Crystal record: Fe5CoAl2 (Pbam)

This crystal was modelled from Fe5CoGa2 (Pbam) by replacing Ga by Al.

VASP relaxed the cell in r2SCAN, with PBE PAW potentials (Al, Fe, Co), a 450 eV cutoff, Gaussian smearing of 0.1 eV. That geometry also served for LAK (VASP). A copy was also relaxed with PBEsol (VASP).

Computing times, on virtual CPUs of a shared Intel Xeon server
Method | k-points | One run
r2SCAN (VASP) | 6×3×8 | not given
PBEsol (VASP) | 6×3×8 | not given
LAK (VASP) | 6×3×8 | not given
PBEsol+DMFT (w2dynamics) | 10×8×4 | 16 min on 16 CPUs
One run is the wall time to compute the 16-atom cell from scratch, at fixed geometry with those k-points, plus any analysis of its bands, orbitals and charges, which differs between methods. DMFT's k-points and times are for primitive cells, which can have fewer atoms, and one run covers its bands and all the iterations of its loop.

r2SCAN tends to overstate a metal's moments. Optical values are for the mean permittivity over polarisations, from direct transitions, broadened by 0.1 eV or more, and lack excitons, local fields and phonons. They have a k-mesh of their own (8×4×12), which can leave them a few per cent off. Free electrons have Gaussian fillings of 0.2 eV here, and an assumed damping of 0.1 eV. In tests on known metals, the reflectance of orange or red light was typically 5 points off, but up to 30 in coloured ones such as copper and gold. In tests on known crystals, the index and extinction at 193 nm were typically 0.1 off, and at times 0.6. The spins were started parallel, and another order may lie lower.

The crystal is orthorhombic (Pbam). Its primitive cell in extended XYZ format, in Å:
16
Lattice="5.0174 0 0 0 0 -9.8726 0 3.8952 0" pbc="T T T"
Fe 0 0 0
Fe 2.509 0 -4.936
Fe 0.464 0 -2.507
Fe 4.553 0 -7.365
Fe 2.973 0 -2.429
Fe 2.045 0 -7.443
Fe 0.9 1.948 -8.541
Fe 4.118 1.948 -1.332
Fe 3.409 1.948 -6.268
Fe 1.609 1.948 -3.604
Co 0 0 -4.936
Co 2.509 0 0
Al 0.931 1.948 -6.05
Al 4.086 1.948 -3.822
Al 3.44 1.948 -8.758
Al 1.578 1.948 -1.114

Property | Method and value
Formation energy (eV/atom) | r2SCAN gives −0.205, PBEsol gives −0.192
Spin moment per atom (μB) | r2SCAN gives 1.78, PBEsol gives 1.55, LAK gives 1.86
Volume per atom (Å³) | r2SCAN gives 12.06, PBEsol gives 11.52
Reflectance at 589 nm (%) | r2SCAN gives 58.2, PBEsol gives 63.9
Refractive index at 589 nm | r2SCAN gives 2.73, PBEsol gives 2.99
Extinction coefficient at 193 nm | r2SCAN gives 1.88, PBEsol gives 1.87

It has no band gap in r2SCAN, and the states at the Fermi level are mainly Fe d. The machine-learned potential MACE-MPA-0 has no result, as it relaxes the parent to another structure. Dynamical mean-field theory (PBEsol+DMFT in w2dynamics; U = 7.3 eV and J = 0.88 eV on Co d; U = 6.6 eV and J = 0.82 eV on Fe d) describes the paramagnet at 600 K. Such results depend on U and J. The paramagnet is a bad metal, in which d electrons of Fe scatter too strongly to form quasiparticles, so it has no mass enhancement. It has unscreened d moments of up to 2.2 μB.